Computed properties of RuPtNi2Al4 (P4mm)

The starting structure is that of RuAl (Pm-3m), with 1/2 of the Ru replaced by Ni and 1/4 of the Ru replaced by Pt in one ordered arrangement.

How was it computed?
Our DFT code relaxed the cell in r2SCAN, with our DFT code's soft PAW datasets, plane waves to 500 eV, Gaussian smearing of 0.1 eV. That geometry also served for the hybrid HSE06 (our DFT code). A copy was also relaxed with PBEsol (our DFT code).

Computing times, on virtual CPUs of a shared AMD EPYC server
Method | k-points | One run
r2SCAN (our DFT code) | 12×12×3 | 56 s on 1 CPU
r2SCAN (VASP) | 12×12×3 | not given
PBEsol (our DFT code) | 12×12×3 | 29 s on 1 CPU
SCAN+rVV10 (VASP) | 12×12×3 | not given
r2SCAN+rVV10 (our DFT code) | 12×12×3 | 40 s on 1 CPU
HSE06 (our DFT code) | 11×11×3 | 80 s on 4 CPUs
One run is the wall time to compute the 8-atom cell from scratch, at fixed geometry with those k-points, plus any analysis of its bands, orbitals and charges, which differs between methods.

The properties listed below are for a state with no moment on Ni. HSE06 tends to make a metal's bands too wide and its moments too large, so a GGA is often nearer to measurement. The density of states is a broadened average over interpolated bands, and can be 20% or more from the value at the Fermi level itself.

Where are the atoms?
The crystal is tetragonal (P4mm). Its primitive cell in JSON:
{"lattice_angstrom": [[3.0063, 0.0, 0.0], [0.0, 3.0063, 0.0], [0.0, 0.0, 11.34]], "species": ["Al", "Al", "Al", "Al", "Ni", "Ni", "Ru", "Pt"], "fractional": [[0.0, 0.0, 0.9984], [0.0, 0.0, 0.235], [0.0, 0.0, 0.5104], [0.0, 0.0, 0.7565], [0.5, 0.5, 0.1182], [0.5, 0.5, 0.8824], [0.5, 0.5, 0.6318], [0.5, 0.5, 0.3673]]}

What does the calculation predict?
Property | r2SCAN | HSE06 | PBEsol
Formation energy (eV/atom) | −0.796 | n/a | −0.755
Volume per atom (Å³) | 12.81 | n/a | 12.76
Bulk modulus (GPa) | n/a | n/a | 190
Density of states at E_F (states/eV per atom) | 0.38 | 0.23 | 0.43
Shear modulus (GPa) | n/a | n/a | 75

It has no band gap in r2SCAN. It has none in HSE06 either. The machine-learned potential SevenNet-l3i5 disagrees on the shear modulus, giving 45 GPa.

What is known of its stability?
At 0 K, PBEsol finds no imaginary vibration at the zone centre.